Relaxed structures: Pb4Sn2S4TeSe

Biaxial strain was applied to Pb4Sn2S4TeSe in the (001) plane. Positive strain is tensile. Indices refer to the conventional cell of the ordered crystal (Amm2). On the tetragonal axes of the simpler crystal in which Se and Te aren't told apart, (001) is of the type {001}. The atoms and the rest of the lattice relaxed, so that the only stress is the imposed one.

Pb4Sn2S4TeSe (Amm2), -0.5% biaxial strain in the (001) plane, relaxed in PBE:
{"group": "Amm2", "cell": {"a": 6.008, "b": 6.013, "c": 19.604}, "sites": [["Pb", "2a", 0, 0, 0.0285], ["Pb", "2a", 0, 0, 0.3344], ["Pb", "2b", 0.5, 0, 0.5243], ["Pb", "2b", 0.5, 0, 0.8203], ["S", "2a", 0, 0, 0.1747], ["S", "2a", 0, 0, 0.811], ["S", "2b", 0.5, 0, 0.3116], ["S", "2b", 0.5, 0, 0.6696], ["Se", "2a", 0, 0, 0.4893], ["Sn", "2a", 0, 0, 0.6777], ["Sn", "2b", 0.5, 0, 0.1786], ["Te", "2b", 0.5, 0, 0.9799]]}

Pb4Sn2S4TeSe (Amm2), +0.5% biaxial strain in the (001) plane, relaxed in PBE:
{"group": "Amm2", "cell": {"a": 6.068, "b": 6.073, "c": 19.353}, "sites": [["Pb", "2a", 0, 0, 0.0262], ["Pb", "2a", 0, 0, 0.3347], ["Pb", "2b", 0.5, 0, 0.5219], ["Pb", "2b", 0.5, 0, 0.8211], ["S", "2a", 0, 0, 0.1729], ["S", "2a", 0, 0, 0.8126], ["S", "2b", 0.5, 0, 0.3136], ["S", "2b", 0.5, 0, 0.6681], ["Se", "2a", 0, 0, 0.4904], ["Sn", "2a", 0, 0, 0.6775], ["Sn", "2b", 0.5, 0, 0.1787], ["Te", "2b", 0.5, 0, 0.9823]]}

Pb4Sn2S4TeSe (Amm2), +1% biaxial strain in the (001) plane, relaxed in PBE:
{"group": "Amm2", "cell": {"a": 6.098, "b": 6.103, "c": 19.233}, "sites": [["Pb", "2a", 0, 0, 0.025], ["Pb", "2a", 0, 0, 0.3348], ["Pb", "2b", 0.5, 0, 0.5207], ["Pb", "2b", 0.5, 0, 0.8215], ["S", "2a", 0, 0, 0.1721], ["S", "2a", 0, 0, 0.8134], ["S", "2b", 0.5, 0, 0.3146], ["S", "2b", 0.5, 0, 0.6674], ["Se", "2a", 0, 0, 0.4909], ["Sn", "2a", 0, 0, 0.6773], ["Sn", "2b", 0.5, 0, 0.1787], ["Te", "2b", 0.5, 0, 0.9835]]}

Pb4Sn2S4TeSe (Amm2), +1% biaxial strain in the (001) plane, other dimensions held, relaxed in PBE:
{"group": "Amm2", "cell": {"a": 6.098, "b": 6.103, "c": 19.477}, "sites": [["Pb", "2a", 0, 0, 0.0265], ["Pb", "2a", 0, 0, 0.3347], ["Pb", "2b", 0.5, 0, 0.5227], ["Pb", "2b", 0.5, 0, 0.8212], ["S", "2a", 0, 0, 0.1726], ["S", "2a", 0, 0, 0.8121], ["S", "2b", 0.5, 0, 0.313], ["S", "2b", 0.5, 0, 0.6683], ["Se", "2a", 0, 0, 0.4899], ["Sn", "2a", 0, 0, 0.6779], ["Sn", "2b", 0.5, 0, 0.179], ["Te", "2b", 0.5, 0, 0.9822]]}
